Relaxed structures: CrAg8

In CrAg8, every Cr atom was replaced by Mn, Mo or W. Each began in the structure of CrAg8, and the atoms and the lattice relaxed within its symmetry.

MnAg8 (I4/mmm), spin-polarized, not the ground state, relaxed in r2SCAN:
{"group": "I4/mmm", "cell": {"a": 8.67, "c": 4.109}, "sites": [["Ag", "8h", 0.165, 0.165, 0.5], ["Ag", "8i", 0, 0.3319, 0], ["Mn", "2a", 0, 0, 0]]}

MnAg8 (I4/mmm), spin-polarized, not the ground state, relaxed in HSE06:
{"group": "I4/mmm", "cell": {"a": 8.749, "c": 4.157}, "sites": [["Ag", "8h", 0.1657, 0.1657, 0.5], ["Ag", "8i", 0, 0.3325, 0], ["Mn", "2a", 0, 0, 0]]}

MoAg8 (I4/mmm), spin-polarized, relaxed in PBEsol:
{"group": "I4/mmm", "cell": {"a": 8.591, "c": 4.082}, "sites": [["Ag", "8h", 0.166, 0.166, 0.5], ["Ag", "8i", 0, 0.3329, 0], ["Mo", "2a", 0, 0, 0]]}

MoAg8 (I4/mmm), spin-polarized, relaxed in HSE06:
{"group": "I4/mmm", "cell": {"a": 8.784, "c": 4.207}, "sites": [["Ag", "8h", 0.1676, 0.1676, 0.5], ["Ag", "8i", 0, 0.3344, 0], ["Mo", "2a", 0, 0, 0]]}

WAg8 (I4/mmm), unstable to distortion according to a learned potential, relaxed in PBEsol:
{"group": "I4/mmm", "cell": {"a": 10.335, "c": 2.807}, "sites": [["Ag", "8h", 0.1662, 0.1662, 0.5], ["Ag", "8i", 0, 0.3332, 0], ["W", "2a", 0, 0, 0]]}

WAg8 (I4/mmm), unstable to distortion according to a learned potential, relaxed in HSE06:
{"group": "I4/mmm", "cell": {"a": 10.565, "c": 2.82}, "sites": [["Ag", "8h", 0.1652, 0.1652, 0.5], ["Ag", "8i", 0, 0.3333, 0], ["W", "2a", 0, 0, 0]]}
